Relaxed structures: Sc6InGa5

One point defect at a time was put into Sc6InGa5: Sc vacancy (next to 6 Ga, 2 In and 6 Sc); Sc-on-Ga antisite (site 1 of 3); Sc-on-Ga antisite (site 2 of 3). The perfect cell has 24 atoms. Its lattice was held, and the atoms relaxed.

Sc6InGa5 (Immm), relaxed in r2SCAN:
{"group": "Immm", "cell": {"a": 4.752, "b": 6.833, "c": 14.243}, "sites": [["Ga", "2c", 0, 0, 0.5], ["Ga", "4i", 0, 0, 0.161], ["Ga", "4j", 0, 0.5, 0.1677], ["In", "2b", 0, 0.5, 0.5], ["Sc", "4g", 0, 0.2618, 0], ["Sc", "8l", 0, 0.2445, 0.3292]]}

Sc6InGa5 (Immm), relaxed in PBEsol:
{"group": "Immm", "cell": {"a": 4.709, "b": 6.759, "c": 14.116}, "sites": [["Ga", "2c", 0, 0, 0.5], ["Ga", "4i", 0, 0, 0.1614], ["Ga", "4j", 0, 0.5, 0.1676], ["In", "2b", 0, 0.5, 0.5], ["Sc", "4g", 0, 0.2614, 0], ["Sc", "8l", 0, 0.2446, 0.3293]]}

A neutral Sc vacancy (next to 6 Ga, 2 In and 6 Sc) in Sc6InGa5 (Immm), 24-atom cell, relaxed in r2SCAN:
23
Lattice="-4.7517 -6.8328 0 -4.7517 6.8328 0 2.3758 -3.4164 -7.1217" pbc="T T T"
Ga -2.361 -7.004 -5.018
Ga -7.137 -3.301 -4.946
Sc -4.759 1.659 -4.883
Ga -2.349 -3.364 -4.768
Sc -4.744 -5.146 -4.738
Ga -2.401 -0.055 -4.699
Sc -4.723 -1.745 -4.551
Sc -0.03 -1.618 -4.575
Sc -2.347 -5.161 -2.571
Sc -2.406 1.798 -2.546
Sc -7.119 -1.73 -2.384
Ga -4.725 0.052 -2.354
Ga -4.777 3.362 -2.423
Ga -4.761 -6.717 -2.176
Sc -2.383 -1.757 -2.239
Ga -4.737 -3.587 -2.104
Ga -2.677 -3.633 0
Ga -6.879 -3.547 0
Sc -4.77 -1.581 0
In -7.451 0.217 0
In -2.006 0.291 0
Sc -4.758 1.744 0
Sc -4.733 4.873 0

A neutral Sc vacancy (next to 6 Ga, 2 In and 6 Sc) in Sc6InGa5 (Immm), 24-atom cell, relaxed in PBEsol:
23
Lattice="-4.7093 -6.7593 0 -4.7092 6.7592 0 2.3546 -3.3796 -7.0578" pbc="T T T"
Ga -2.338 -6.935 -4.983
Ga -7.077 -3.262 -4.902
Sc -4.717 1.642 -4.844
Sc -4.701 -5.09 -4.696
Ga -2.324 -3.323 -4.719
Ga -2.383 -0.057 -4.652
Sc -4.682 -1.735 -4.504
Sc -0.029 -1.596 -4.532
Sc -2.327 -5.115 -2.554
Sc -2.383 1.783 -2.526
Sc -7.055 -1.71 -2.362
Ga -4.738 3.323 -2.406
Ga -4.678 0.056 -2.339
Ga -4.722 -6.642 -2.156
Sc -2.362 -1.738 -2.214
Ga -4.692 -3.555 -2.075
Ga -2.655 -3.599 0
Ga -6.815 -3.507 0
Sc -4.724 -1.554 0
In -7.381 0.213 0
In -1.992 0.292 0
Sc -4.717 1.728 0
Sc -4.695 4.821 0

A neutral Sc-on-Ga antisite (site 1 of 3) in Sc6InGa5 (Immm), 24-atom cell, relaxed in r2SCAN:
{"group": "C2/m", "cell": {"a": 8.323, "b": 14.243, "c": 8.323, "beta": 110.37}, "sites": [["Ga", "2b", 0, 0.5, 0], ["Ga", "4g", 0, 0.1657, 0], ["Ga", "4h", 0, 0.34, 0.5], ["Ga", "8j", 0.2315, 0.1555, 0.7353], ["In", "4i", 0.2367, 0, 0.2706], ["Sc", "2c", 0, 0, 0.5], ["Sc", "4i", 0.1125, 0.5, 0.3562], ["Sc", "4i", 0.138, 0, 0.8905], ["Sc", "8j", 0.1236, 0.33, 0.8803], ["Sc", "8j", 0.1268, 0.1795, 0.3697]]}

A neutral Sc-on-Ga antisite (site 1 of 3) in Sc6InGa5 (Immm), 24-atom cell, relaxed in PBEsol:
{"group": "C2/m", "cell": {"a": 8.238, "b": 14.116, "c": 8.238, "beta": 110.27}, "sites": [["Ga", "2b", 0, 0.5, 0], ["Ga", "4g", 0, 0.1655, 0], ["Ga", "4h", 0, 0.3398, 0.5], ["Ga", "8j", 0.2335, 0.1567, 0.7372], ["In", "4i", 0.2377, 0, 0.2692], ["Sc", "2c", 0, 0, 0.5], ["Sc", "4i", 0.114, 0.5, 0.3571], ["Sc", "4i", 0.1375, 0, 0.8894], ["Sc", "8j", 0.1234, 0.3301, 0.8797], ["Sc", "8j", 0.1264, 0.1787, 0.3706]]}

A neutral Sc-on-Ga antisite (site 2 of 3) in Sc6InGa5 (Immm), 24-atom cell, relaxed in r2SCAN:
24
Lattice="-4.7517 -6.8328 0 -4.7517 6.8328 0 2.3758 -3.4164 -7.1217" pbc="T T T"
Sc -2.373 -5.234 -7.12
Sc -2.379 -1.599 -7.12
In 0.074 -3.452 -6.963
In -4.826 -3.381 -6.963
Ga -2.398 -7.144 -4.752
Ga -2.376 -3.416 -4.835
Ga -2.354 0.311 -4.752
Sc -4.589 -5.24 -4.7
Sc -0.163 -1.593 -4.7
Sc -4.589 -1.55 -4.67
Sc -4.914 1.55 -4.67
Sc -2.376 3.416 -4.716
Ga -4.908 -3.412 -2.571
Ga -4.595 3.412 -2.571
Sc -2.364 -5.082 -2.423
Sc -2.388 -1.75 -2.423
Sc -7.107 -1.656 -2.329
Ga 0 0 -2.319
Sc -2.396 1.656 -2.329
Ga -4.752 0 -2.217
Sc -4.751 -5.002 -0.119
Ga -2.376 -3.416 -0.06
Sc -4.752 5.002 -0.119
Ga -2.376 3.416 -0.022

A neutral Sc-on-Ga antisite (site 2 of 3) in Sc6InGa5 (Immm), 24-atom cell, relaxed in PBEsol:
24
Lattice="-4.7093 -6.7593 0 -4.7092 6.7592 0 2.3546 -3.3796 -7.0578" pbc="T T T"
Sc -2.352 -5.172 -7.054
Sc -2.357 -1.588 -7.054
In 0.071 -3.412 -6.916
In -4.78 -3.347 -6.916
Ga -2.355 -3.38 -4.786
Ga -2.378 -7.042 -4.704
Sc -4.562 -5.172 -4.655
Sc -0.148 -1.588 -4.655
Ga -2.332 0.283 -4.704
Sc -2.355 3.38 -4.686
Sc -4.564 -1.543 -4.635
Sc -4.855 1.543 -4.635
Ga -4.844 -3.371 -2.529
Ga -4.575 3.371 -2.529
Sc -2.344 -5.032 -2.406
Sc -2.365 -1.727 -2.406
Sc -7.047 -1.65 -2.308
Ga 0 0 -2.301
Sc -2.371 1.65 -2.308
Ga -4.709 0 -2.213
Sc -4.709 -4.947 -0.112
Ga -2.355 -3.38 -0.057
Sc -4.71 4.947 -0.112
Ga -2.355 3.38 -0.009
